Relaxed structures: Ag5Pb2O6

One point defect at a time was put into Ag5Pb2O6: Pb-on-Ag antisite (6-fold site); Ag-on-Pb antisite; H interstitial. The perfect cell has 26 atoms. Its lattice was held, and the atoms relaxed.

Ag5Pb2O6 (P-31m), relaxed in PBE (VASP):
{"group": "P-31m", "cell": {"a": 6.056, "c": 6.502}, "sites": [["Ag", "2e", 0, 0, 0.2291], ["Ag", "3f", 0, 0.5, 0], ["O", "6k", 0, 0.3762, 0.3065], ["Pb", "2d", "1/3", "2/3", 0.5]]}

A neutral Pb-on-Ag antisite (6-fold site) in Ag5Pb2O6 (P-31m), 26-atom cell, relaxed in PBE (VASP):
{"group": "C2/m", "cell": {"a": 6.056, "b": 10.49, "c": 13.004, "beta": 90.0}, "sites": [["Ag", "2d", 0, 0.5, 0.5], ["Ag", "4e", 0.25, 0.25, 0], ["Ag", "4f", 0.25, 0.25, 0.5], ["Ag", "4i", 0.019, 0, 0.6128], ["Ag", "4i", 0.0263, 0, 0.8893], ["O", "4i", 0.109, 0.5, 0.3462], ["O", "4i", 0.1706, 0.5, 0.8299], ["O", "8j", 0.1622, 0.1885, 0.3509], ["O", "8j", 0.2184, 0.1891, 0.8451], ["Pb", "2b", 0, 0.5, 0], ["Pb", "8j", 0.0289, 0.3326, 0.745]]}

A neutral Ag-on-Pb antisite in Ag5Pb2O6 (P-31m), 26-atom cell, relaxed in PBE (VASP):
26
Lattice="6.0563 0 0 -3.0282 5.2449 0 0 0 13.0041" pbc="T T T"
Ag 2.973 0.054 0.087
Ag 4.456 2.671 0.092
Ag 0.157 0.027 1.679
O 1.761 3.566 1.819
O 2.342 0.22 2.132
O -1.135 2.032 2.071
Ag 3.183 1.851 3.267
Pb 0.108 3.572 3.267
O 1.351 1.938 4.403
O -1.847 3.266 4.463
O 0.929 5.007 4.716
Ag 0.09 0.143 4.855
Ag 4.529 2.543 6.442
Ag 1.522 2.567 6.448
Ag -0.027 5.145 6.559
Ag 2.928 5.202 7.888
O 4.814 1.938 8.493
O 1.793 3.213 8.5
O -0.864 5.202 8.52
Pb 2.933 1.707 9.769
Pb -0.101 3.452 9.769
O 1.033 1.915 11.019
O 4.074 3.22 11.046
O 0.639 5.211 11.039
Ag 2.929 5.199 11.651
Ag 1.403 2.669 12.98

A neutral H interstitial in Ag5Pb2O6 (P-31m), 26-atom cell, relaxed in PBE (VASP):
27
Lattice="6.0563 0 0 -3.0282 5.2449 0 0 0 13.0041" pbc="T T T"
Ag 2.914 5.18 1.289
O 4.74 1.842 1.873
O 1.712 3.273 1.873
O -0.928 5.18 1.94
Pb 2.829 1.752 3.103
Pb -0.199 3.364 3.103
H 1.642 5.18 4.392
O 1.011 1.971 4.526
O 4.039 3.144 4.526
O 0.659 5.18 4.503
Ag -2.397 5.18 5.127
Ag 1.458 2.541 6.514
Ag 4.487 2.574 6.514
Ag 0.127 5.18 6.582
Ag 2.996 5.18 7.993
O 4.879 1.895 8.481
O 1.851 3.22 8.481
O -0.789 5.18 8.488
Pb 2.98 1.684 9.729
Pb -0.048 3.432 9.729
O 1.072 1.888 10.946
O 4.1 3.228 10.946
O 0.677 5.18 10.997
Ag 2.946 5.18 11.381
Ag 4.437 2.53 12.909
Ag 1.408 2.586 12.909
Ag -0.155 5.18 12.958
